Relaxed structures: Mg4NiZn

In Mg4NiZn, one Zn atom in 4 was replaced by Ga, Sn or Au. All runs used one cell of 24 atoms, in which the atoms and the lattice relaxed.

Mg4NiZn (Fmmm), relaxed in r2SCAN:
{"group": "Fmmm", "cell": {"a": 8.996, "b": 9.024, "c": 10.886}, "sites": [["Mg", "16m", 0, 0.1728, 0.3628], ["Mg", "16n", 0.1733, 0, 0.137], ["Ni", "8f", 0.25, 0.25, 0.25], ["Zn", "8e", 0.25, 0.25, 0]]}

Mg4NiZn (Fmmm), relaxed in HISS:
{"group": "Fmmm", "cell": {"a": 9.027, "b": 9.049, "c": 10.969}, "sites": [["Mg", "16m", 0, 0.1732, 0.3622], ["Mg", "16n", 0.1736, 0, 0.1376], ["Ni", "8f", 0.25, 0.25, 0.25], ["Zn", "8e", 0.25, 0.25, 0]]}

Mg4NiZn (Fmmm), relaxed in HSE06:
{"group": "Fmmm", "cell": {"a": 9.047, "b": 9.071, "c": 10.963}, "sites": [["Mg", "16m", 0, 0.1728, 0.3621], ["Mg", "16n", 0.1732, 0, 0.1377], ["Ni", "8f", 0.25, 0.25, 0.25], ["Zn", "8e", 0.25, 0.25, 0]]}

Ga substituting for Zn in Mg4NiZn (Fmmm), 1 in 4, relaxed in r2SCAN:
{"group": "C2/m", "cell": {"a": 9.041, "b": 10.818, "c": 9.062, "beta": 90.12}, "sites": [["Ga", "2a", 0, 0, 0], ["Mg", "8j", 0.0758, 0.3624, 0.7506], ["Mg", "8j", 0.0795, 0.1369, 0.253], ["Mg", "8j", 0.2467, 0.3622, 0.0795], ["Mg", "8j", 0.2499, 0.3629, 0.4234], ["Ni", "4g", 0, 0.244, 0], ["Ni", "4h", 0, 0.2499, 0.5], ["Zn", "2b", 0, 0.5, 0], ["Zn", "2c", 0, 0, 0.5], ["Zn", "2d", 0, 0.5, 0.5]]}

Ga substituting for Zn in Mg4NiZn (Fmmm), 1 in 4, relaxed in PBEsol:
{"group": "C2/m", "cell": {"a": 9.033, "b": 10.751, "c": 9.061, "beta": 90.08}, "sites": [["Ga", "2a", 0, 0, 0], ["Mg", "8j", 0.0768, 0.3625, 0.751], ["Mg", "8j", 0.0797, 0.137, 0.2535], ["Mg", "8j", 0.2461, 0.3621, 0.0803], ["Mg", "8j", 0.2497, 0.1371, 0.5775], ["Ni", "4g", 0, 0.2433, 0], ["Ni", "4h", 0, 0.2509, 0.5], ["Zn", "2b", 0, 0.5, 0], ["Zn", "2c", 0, 0, 0.5], ["Zn", "2d", 0, 0.5, 0.5]]}

Ga substituting for Zn in Mg4NiZn (Fmmm), 1 in 4, relaxed in HISS:
{"group": "C2/m", "cell": {"a": 9.063, "b": 10.874, "c": 9.099, "beta": 90.14}, "sites": [["Ga", "2a", 0, 0, 0], ["Mg", "8j", 0.0755, 0.3619, 0.7498], ["Mg", "8j", 0.0785, 0.1369, 0.2518], ["Mg", "8j", 0.2482, 0.3621, 0.0787], ["Mg", "8j", 0.2493, 0.3623, 0.4232], ["Ni", "4g", 0, 0.2458, 0], ["Ni", "4h", 0, 0.2481, 0.5], ["Zn", "2b", 0, 0.5, 0], ["Zn", "2c", 0, 0, 0.5], ["Zn", "2d", 0, 0.5, 0.5]]}

Ga substituting for Zn in Mg4NiZn (Fmmm), 1 in 4, relaxed in HSE06:
{"group": "C2/m", "cell": {"a": 9.084, "b": 10.87, "c": 9.121, "beta": 90.12}, "sites": [["Ga", "2a", 0, 0, 0], ["Mg", "8j", 0.076, 0.3618, 0.75], ["Mg", "8j", 0.079, 0.1371, 0.2522], ["Mg", "8j", 0.2478, 0.3618, 0.0794], ["Mg", "8j", 0.2495, 0.3622, 0.4228], ["Ni", "4g", 0, 0.2455, 0], ["Ni", "4h", 0, 0.2487, 0.5], ["Zn", "2b", 0, 0.5, 0], ["Zn", "2c", 0, 0, 0.5], ["Zn", "2d", 0, 0.5, 0.5]]}

Sn substituting for Zn in Mg4NiZn (Fmmm), 1 in 4, relaxed in r2SCAN:
{"group": "C2/m", "cell": {"a": 9.136, "b": 10.864, "c": 9.146, "beta": 90.11}, "sites": [["Mg", "8j", 0.0746, 0.3628, 0.2523], ["Mg", "8j", 0.0834, 0.1397, 0.742], ["Mg", "8j", 0.2434, 0.3589, 0.9146], ["Mg", "8j", 0.2491, 0.3635, 0.5737], ["Ni", "4g", 0, 0.2547, 0], ["Ni", "4h", 0, 0.2473, 0.5], ["Sn", "2a", 0, 0, 0], ["Zn", "2b", 0, 0.5, 0], ["Zn", "2c", 0, 0, 0.5], ["Zn", "2d", 0, 0.5, 0.5]]}

Sn substituting for Zn in Mg4NiZn (Fmmm), 1 in 4, relaxed in PBEsol:
{"group": "C2/m", "cell": {"a": 9.121, "b": 10.796, "c": 9.138, "beta": 90.13}, "sites": [["Mg", "8j", 0.0762, 0.3629, 0.2516], ["Mg", "8j", 0.0831, 0.1398, 0.7413], ["Mg", "8j", 0.2428, 0.3589, 0.9143], ["Mg", "8j", 0.2499, 0.3634, 0.5748], ["Ni", "4g", 0, 0.2537, 0], ["Ni", "4h", 0, 0.2493, 0.5], ["Sn", "2a", 0, 0, 0], ["Zn", "2b", 0, 0.5, 0], ["Zn", "2c", 0, 0, 0.5], ["Zn", "2d", 0, 0.5, 0.5]]}

Sn substituting for Zn in Mg4NiZn (Fmmm), 1 in 4, relaxed in HISS:
{"group": "C2/m", "cell": {"a": 9.158, "b": 10.907, "c": 9.176, "beta": 90.07}, "sites": [["Mg", "8j", 0.0746, 0.3624, 0.2524], ["Mg", "8j", 0.0821, 0.1396, 0.7421], ["Mg", "8j", 0.2432, 0.3591, 0.916], ["Mg", "8j", 0.2489, 0.3628, 0.5743], ["Ni", "4g", 0, 0.2524, 0], ["Ni", "4h", 0, 0.2468, 0.5], ["Sn", "2a", 0, 0, 0], ["Zn", "2b", 0, 0.5, 0], ["Zn", "2c", 0, 0, 0.5], ["Zn", "2d", 0, 0.5, 0.5]]}

Sn substituting for Zn in Mg4NiZn (Fmmm), 1 in 4, relaxed in HSE06:
{"group": "C2/m", "cell": {"a": 9.178, "b": 10.907, "c": 9.197, "beta": 90.14}, "sites": [["Mg", "8j", 0.0752, 0.3623, 0.2525], ["Mg", "8j", 0.0825, 0.1399, 0.7423], ["Mg", "8j", 0.2434, 0.3587, 0.9153], ["Mg", "8j", 0.2489, 0.3627, 0.5747], ["Ni", "4g", 0, 0.2536, 0], ["Ni", "4h", 0, 0.2467, 0.5], ["Sn", "2a", 0, 0, 0], ["Zn", "2b", 0, 0.5, 0], ["Zn", "2c", 0, 0, 0.5], ["Zn", "2d", 0, 0.5, 0.5]]}

Au substituting for Zn in Mg4NiZn (Fmmm), 1 in 4, relaxed in r2SCAN:
{"group": "C2/m", "cell": {"a": 8.997, "b": 10.955, "c": 8.99, "beta": 90.11}, "sites": [["Au", "2a", 0, 0, 0], ["Mg", "8j", 0.0761, 0.1371, 0.2459], ["Mg", "8j", 0.0761, 0.3632, 0.7465], ["Mg", "8j", 0.2446, 0.1367, 0.9241], ["Mg", "8j", 0.2476, 0.3628, 0.4236], ["Ni", "4g", 0, 0.2627, 0], ["Ni", "4h", 0, 0.2438, 0.5], ["Zn", "2b", 0, 0.5, 0], ["Zn", "2c", 0, 0, 0.5], ["Zn", "2d", 0, 0.5, 0.5]]}

Au substituting for Zn in Mg4NiZn (Fmmm), 1 in 4, relaxed in PBEsol:
{"group": "C2/m", "cell": {"a": 8.994, "b": 10.888, "c": 8.984, "beta": 90.14}, "sites": [["Au", "2a", 0, 0, 0], ["Mg", "8j", 0.0764, 0.137, 0.2464], ["Mg", "8j", 0.0767, 0.3633, 0.7467], ["Mg", "8j", 0.245, 0.1366, 0.9237], ["Mg", "8j", 0.2478, 0.3629, 0.4231], ["Ni", "4g", 0, 0.262, 0], ["Ni", "4h", 0, 0.2445, 0.5], ["Zn", "2b", 0, 0.5, 0], ["Zn", "2c", 0, 0, 0.5], ["Zn", "2d", 0, 0.5, 0.5]]}

Au substituting for Zn in Mg4NiZn (Fmmm), 1 in 4, relaxed in HISS:
{"group": "C2/m", "cell": {"a": 9.01, "b": 11.043, "c": 9.018, "beta": 90.23}, "sites": [["Au", "2a", 0, 0, 0], ["Mg", "8j", 0.0752, 0.1373, 0.2454], ["Mg", "8j", 0.0754, 0.3627, 0.7467], ["Mg", "8j", 0.2438, 0.1369, 0.9249], ["Mg", "8j", 0.2477, 0.3622, 0.4236], ["Ni", "4g", 0, 0.2627, 0], ["Ni", "4h", 0, 0.244, 0.5], ["Zn", "2b", 0, 0.5, 0], ["Zn", "2c", 0, 0, 0.5], ["Zn", "2d", 0, 0.5, 0.5]]}

Au substituting for Zn in Mg4NiZn (Fmmm), 1 in 4, relaxed in HSE06:
{"group": "C2/m", "cell": {"a": 9.032, "b": 11.035, "c": 9.034, "beta": 90.21}, "sites": [["Au", "2a", 0, 0, 0], ["Mg", "8j", 0.0755, 0.1373, 0.2452], ["Mg", "8j", 0.076, 0.3626, 0.7465], ["Mg", "8j", 0.2437, 0.137, 0.9248], ["Mg", "8j", 0.2475, 0.362, 0.4231], ["Ni", "4g", 0, 0.2628, 0], ["Ni", "4h", 0, 0.2437, 0.5], ["Zn", "2b", 0, 0.5, 0], ["Zn", "2c", 0, 0, 0.5], ["Zn", "2d", 0, 0.5, 0.5]]}
